Monoclinic ZrV2SnSe8 from first principles

The starting structure is that of SnSe2 (P-3m1), with 1/2 of the Sn replaced by V and 1/4 of the Sn replaced by Zr in one ordered arrangement.

How was it computed?
r2SCAN+D3(BJ): meta-GGA DFT (our DFT code), gave the structure
HSE06+D3(BJ): hybrid DFT (our DFT code), at the r2SCAN+D3(BJ) geometry

Computing times, on virtual CPUs of a shared AMD EPYC server
Method | k-points | One run
r2SCAN+D3(BJ) (our DFT code) | 5×5×5 | 3.9 min on 2 CPUs
r2SCAN+D3(BJ) (GPAW) | 5×5×5 | not given
rMS-RPBEl (VASP) | 5×5×5 | not given
r2SCAN (our DFT code) | 5×5×5 | 2 min on 2 CPUs
HSE06+D3(BJ) (our DFT code) | 5×5×5 | 3.1 min on 16 CPUs
PBEsol+DMFT (w2dynamics) | 6×6×6 | not given
One run is the wall time to compute the 12-atom cell from scratch, at fixed geometry with those k-points, plus any analysis of its bands, orbitals and charges, which differs between methods. DMFT's k-points and times are for primitive cells, which can have fewer atoms, and one run covers its bands and all the iterations of its loop.

r2SCAN+D3(BJ) tends to overstate a metal's moments. HSE06+D3(BJ) tends to make a metal's bands too wide and its moments too large, so a GGA is often nearer to measurement. The density of states is a broadened average over interpolated bands, and can be 20% or more from the value at the Fermi level itself. Bulk ZrV2SnSe8 was computed with parallel spins. At its relaxed geometry under rVV10, the lower of two antiparallel starts ends within 15 meV per magnetic atom, so the true order is left open.

Where are the atoms?
data_ZrV2SnSe8
_symmetry_space_group_name_H-M 'C2'
_symmetry_Int_Tables_number 5
_cell_length_a 12.103
_cell_length_b 7.389
_cell_length_c 6.243
_cell_angle_alpha 90
_cell_angle_beta 90.13
_cell_angle_gamma 90
loop_
_atom_site_label
_atom_site_fract_x
_atom_site_fract_y
_atom_site_fract_z
V1 0 0.9905 0
V2 0 0.778 0.5
Se1 0.1292 0.2285 0.1559
Se2 0.374 0.4888 0.3244
Se3 0.1218 0.7582 0.1769
Se4 0.3705 0.0149 0.3511
Zr1 0 0.2575 0.5
Sn1 0 0.4931 0

What does the calculation predict?
Property | Method and value
Formation energy (eV/atom) | r2SCAN+D3(BJ) gives −0.846
Spin moment per atom (μB) | r2SCAN+D3(BJ) gives 0.18, HSE06+D3(BJ) gives 0.17
Volume per atom (Å³) | r2SCAN+D3(BJ) gives 23.26
Density of states within 0.4 eV of E_F (states/eV per atom) | r2SCAN+D3(BJ) gives 0.42, HSE06+D3(BJ) gives 0.15

It has no band gap in r2SCAN+D3(BJ), and the states at the Fermi level are mainly Se p and V d. It has none in HSE06+D3(BJ) either. LDA in the program VASP disagrees on the density of states within 0.4 eV of E_F, giving 0.61 states/eV per atom. rVV10 in our DFT code disagrees on the density of states within 0.4 eV of E_F, giving 0.58 states/eV per atom. Dynamical mean-field theory (PBEsol+DMFT in w2dynamics; U = 4.9 eV and J = 0.64 eV on V d; a static U of 3 eV on Se p) describes the paramagnet at 600 K. Such results depend on U and J, and some true Mott insulators stay metals. The paramagnet is a metal whose quasiparticles are damped, so its mass enhancement is rough. It has a mass enhancement of 1.8 and unscreened d moments of up to 1.1 μB.